Relaxed structures: BaSrSeTe

In BaSrSeTe, every Ba atom was replaced by Ca or Ra. Each began in the structure of BaSrSeTe, and the atoms and the lattice relaxed within its symmetry.

BaSrSeTe (R3m), relaxed in PBEsol+D3 (GPAW):
{"group": "R3m", "cell": {"a": 4.613, "c": 22.719}, "sites": [["Ba", "3a", 0, 0, 0.9998], ["Se", "3a", 0, 0, 0.2507], ["Sr", "3a", 0, 0, 0.51], ["Te", "3a", 0, 0, 0.7597]]}

BaSrSeTe (R3m), relaxed in SCAN+rVV10 (VASP):
{"group": "R3m", "cell": {"a": 4.689, "c": 23.087}, "sites": [["Ba", "3a", 0, 0, 0.9998], ["Se", "3a", 0, 0, 0.2509], ["Sr", "3a", 0, 0, 0.5099], ["Te", "3a", 0, 0, 0.7595]]}

BaSrSeTe (R3m), relaxed in SCAN (VASP):
{"group": "R3m", "cell": {"a": 4.706, "c": 23.164}, "sites": [["Ba", "3a", 0, 0, 0.0001], ["Se", "3a", 0, 0, 0.749], ["Sr", "3a", 0, 0, 0.4902], ["Te", "3a", 0, 0, 0.2405]]}

BaSrSeTe (R3m), relaxed in WC (SIESTA):
{"group": "R3m", "cell": {"a": 4.647, "c": 22.86}, "sites": [["Ba", "3a", 0, 0, 0.9999], ["Se", "3a", 0, 0, 0.2509], ["Sr", "3a", 0, 0, 0.5098], ["Te", "3a", 0, 0, 0.7596]]}

CaSrSeTe (R3m), relaxed in HSE06 (our DFT code):
{"group": "R3m", "cell": {"a": 4.464, "c": 21.969}, "sites": [["Ca", "3a", 0, 0, 0.0002], ["Se", "3a", 0, 0, 0.2589], ["Sr", "3a", 0, 0, 0.5104], ["Te", "3a", 0, 0, 0.7507]]}

CaSrSeTe (R3m), relaxed in PBEsol+D3 (GPAW):
{"group": "R3m", "cell": {"a": 4.381, "c": 21.558}, "sites": [["Ca", "3a", 0, 0, 0.9999], ["Se", "3a", 0, 0, 0.2591], ["Sr", "3a", 0, 0, 0.5106], ["Te", "3a", 0, 0, 0.7507]]}

CaSrSeTe (R3m), relaxed in SCAN+rVV10 (VASP):
{"group": "R3m", "cell": {"a": 4.454, "c": 21.891}, "sites": [["Ca", "3a", 0, 0, 0], ["Se", "3a", 0, 0, 0.741], ["Sr", "3a", 0, 0, 0.4894], ["Te", "3a", 0, 0, 0.2494]]}

CaSrSeTe (R3m), relaxed in SCAN (VASP):
{"group": "R3m", "cell": {"a": 4.467, "c": 21.951}, "sites": [["Ca", "3a", 0, 0, 0], ["Se", "3a", 0, 0, 0.259], ["Sr", "3a", 0, 0, 0.5105], ["Te", "3a", 0, 0, 0.7506]]}

CaSrSeTe (R3m), relaxed in WC (SIESTA):
{"group": "R3m", "cell": {"a": 4.417, "c": 21.733}, "sites": [["Ca", "3a", 0, 0, 0], ["Se", "3a", 0, 0, 0.7409], ["Sr", "3a", 0, 0, 0.4894], ["Te", "3a", 0, 0, 0.2494]]}

RaSrSeTe (R3m), relaxed in PBEsol (VASP):
{"group": "R3m", "cell": {"a": 4.708, "c": 23.266}, "sites": [["Ra", "3a", 0, 0, 0.0002], ["Se", "3a", 0, 0, 0.7512], ["Sr", "3a", 0, 0, 0.4903], ["Te", "3a", 0, 0, 0.2381]]}

RaSrSeTe (R3m), relaxed in SCAN+rVV10 (VASP):
{"group": "R3m", "cell": {"a": 4.75, "c": 23.475}, "sites": [["Ra", "3a", 0, 0, 0.0002], ["Se", "3a", 0, 0, 0.7513], ["Sr", "3a", 0, 0, 0.4903], ["Te", "3a", 0, 0, 0.2381]]}

RaSrSeTe (R3m), relaxed in SCAN (VASP):
{"group": "R3m", "cell": {"a": 4.767, "c": 23.551}, "sites": [["Ra", "3a", 0, 0, 0.0002], ["Se", "3a", 0, 0, 0.7512], ["Sr", "3a", 0, 0, 0.4903], ["Te", "3a", 0, 0, 0.2381]]}

RaSrSeTe (R3m), held on the lattice of BaSrSeTe, relaxed in HSE06 (our DFT code):
{"group": "R3m", "cell": {"a": 4.702, "c": 23.151}, "sites": [["Ra", "3a", 0, 0, 0.9999], ["Se", "3a", 0, 0, 0.2486], ["Sr", "3a", 0, 0, 0.5097], ["Te", "3a", 0, 0, 0.762]]}

RaSrSeTe (R3m), held on the lattice of BaSrSeTe, relaxed in PBEsol (VASP):
{"group": "R3m", "cell": {"a": 4.643, "c": 22.86}, "sites": [["Ra", "3a", 0, 0, 0.0002], ["Se", "3a", 0, 0, 0.7516], ["Sr", "3a", 0, 0, 0.4901], ["Te", "3a", 0, 0, 0.2379]]}

RaSrSeTe (R3m), held on the lattice of BaSrSeTe, relaxed in r2SCAN (our DFT code):
{"group": "R3m", "cell": {"a": 4.71, "c": 23.189}, "sites": [["Ra", "3a", 0, 0, 0.0002], ["Se", "3a", 0, 0, 0.7516], ["Sr", "3a", 0, 0, 0.4902], ["Te", "3a", 0, 0, 0.2377]]}

RaSrSeTe (R3m), held on the lattice of BaSrSeTe, relaxed in SCAN+rVV10 (VASP):
{"group": "R3m", "cell": {"a": 4.689, "c": 23.085}, "sites": [["Ra", "3a", 0, 0, 0.0003], ["Se", "3a", 0, 0, 0.7515], ["Sr", "3a", 0, 0, 0.4901], ["Te", "3a", 0, 0, 0.2379]]}

RaSrSeTe (R3m), held on the lattice of BaSrSeTe, relaxed in SCAN (VASP):
{"group": "R3m", "cell": {"a": 4.706, "c": 23.162}, "sites": [["Ra", "3a", 0, 0, 0.9998], ["Se", "3a", 0, 0, 0.2486], ["Sr", "3a", 0, 0, 0.5098], ["Te", "3a", 0, 0, 0.7621]]}
